Relaxed structures: BaTi2AlO6

One point defect at a time was put into BaTi2AlO6: Ti vacancy (5-fold site); H interstitial. The perfect cell has 30 atoms. Its lattice was held, and the atoms relaxed.

A neutral Ti vacancy (5-fold site) in BaTi2AlO6 (Cm), 30-atom cell, spin-polarized, relaxed in r2SCAN:
29
Lattice="0 -5.6196 0 -6.1049 0 -4.3105 1.5778 2.8098 -8.6276" pbc="T T T"
Ti -4.457 0 -12.746
Al -1.487 0 -10.782
O -2.349 -1.558 -9.988
O -2.349 1.558 -9.988
Ba -4.501 0 -9.708
O -5.196 -2.81 -8.905
O -0.768 0 -8.944
Ti -2.873 -2.81 -8.673
O -1.35 -2.81 -7.747
O 1.015 -1.469 -7.492
O -3.295 -1.185 -7.481
O -3.295 1.185 -7.481
O 1.015 1.469 -7.492
Ti -1.693 0 -7.264
Al 0.059 -2.81 -6.542
Al -4.529 0 -6.514
O -5.54 -4.005 -5.89
O -5.54 -1.615 -5.89
O -0.965 -1.223 -5.843
O -0.965 1.223 -5.843
Ba -3.031 -2.81 -5.402
O -3.251 0 -5.114
Ti -1.526 0 -4.324
O 0.168 0 -3.464
O -4.427 -2.81 -3.371
O -1.784 -3.979 -3.111
O -1.784 -1.641 -3.111
Ti -0.114 -2.81 -2.993
Ba -1.423 0 -1.077

A neutral Ti vacancy (5-fold site) in BaTi2AlO6 (Cm), 30-atom cell, spin-polarized, relaxed in PBEsol:
29
Lattice="0 -5.6262 0 -6.0404 0 -4.2926 1.5679 2.8131 -8.6013" pbc="T T T"
Ti -4.455 0 -12.734
Al -1.478 0 -10.698
O -2.331 -1.5 -9.918
O -2.331 1.5 -9.918
Ba -4.456 0 -9.67
O -5.127 -2.813 -8.891
O -0.569 0 -8.931
Ti -2.841 -2.813 -8.737
O -1.335 -2.813 -7.729
O 1.02 -1.487 -7.457
O 1.02 1.487 -7.457
O -3.246 -1.174 -7.424
O -3.246 1.174 -7.424
Ti -1.657 0 -7.296
Al 0.057 -2.813 -6.508
Al -4.469 0 -6.481
O -5.495 -3.999 -5.862
O -5.495 -1.627 -5.862
O -0.96 -1.209 -5.835
O -0.96 1.209 -5.835
Ba -3.003 -2.813 -5.4
O -3.254 0 -5.032
Ti -1.536 0 -4.32
O -4.405 -2.813 -3.359
O 0.168 0 -3.435
O -1.758 -3.981 -3.117
O -1.758 -1.645 -3.117
Ti -0.121 -2.813 -2.991
Ba -1.416 0 -1.085

A neutral H interstitial in BaTi2AlO6 (Cm), 30-atom cell, spin-polarized, relaxed in r2SCAN:
31
Lattice="0 -5.6196 0 -6.1049 0 -4.3105 1.5778 2.8098 -8.6276" pbc="T T T"
Ti -4.436 0 -12.864
Ti -3.039 -2.81 -11.699
Al -1.485 0 -10.719
O -2.464 -1.57 -10.107
O -2.464 1.57 -10.107
Ba -4.567 0 -9.696
O -5.15 -2.81 -9.003
O -0.581 0 -8.918
Ti -2.921 -2.81 -8.61
O -1.34 -2.81 -7.753
O -3.333 -1.192 -7.454
O -3.333 1.192 -7.454
O 1.282 -1.612 -7.442
O 1.282 1.612 -7.442
Ti -1.649 0 -7.299
Al 0.033 -2.81 -6.462
Al -4.581 0 -6.504
O -5.561 -4.002 -5.836
O -5.561 -1.618 -5.836
O -0.977 -1.217 -5.849
O -0.977 1.217 -5.849
Ba -2.997 -2.81 -5.418
O -3.641 0 -4.885
Ti -1.587 0 -4.138
O -4.393 -2.81 -3.424
O 0.135 0 -3.42
O -1.736 -3.933 -3.089
O -1.736 -1.687 -3.089
Ti -0.088 -2.81 -3.038
H -2.872 0 -2.967
Ba -1.454 0 -1.049

A neutral H interstitial in BaTi2AlO6 (Cm), 30-atom cell, spin-polarized, relaxed in PBEsol:
31
Lattice="0 -5.6262 0 -6.0404 0 -4.2926 1.5679 2.8131 -8.6013" pbc="T T T"
Ti -4.401 0 -12.834
Ti -3.014 -2.813 -11.63
Al -1.451 0 -10.698
O -2.442 -1.586 -10.089
O -2.442 1.586 -10.089
Ba -4.507 0 -9.673
O -5.077 -2.813 -8.964
O -0.561 0 -8.895
Ti -2.909 -2.813 -8.573
O -1.314 -2.813 -7.725
O 1.298 -1.627 -7.413
O -3.278 -1.183 -7.417
O -3.278 1.183 -7.417
O 1.298 1.627 -7.413
Ti -1.626 0 -7.272
Al -4.532 0 -6.479
Al 0.047 -2.813 -6.442
O -5.508 -3.999 -5.828
O -5.508 -1.627 -5.828
O -0.963 -1.212 -5.825
O -0.963 1.212 -5.825
Ba -2.967 -2.813 -5.404
O -3.637 0 -4.828
Ti -1.574 0 -4.142
O -4.343 -2.813 -3.413
O 0.14 0 -3.423
O -1.715 -3.94 -3.082
O -1.715 -1.686 -3.082
Ti -0.087 -2.813 -3.028
H -2.844 0 -2.927
Ba -1.445 0 -1.053
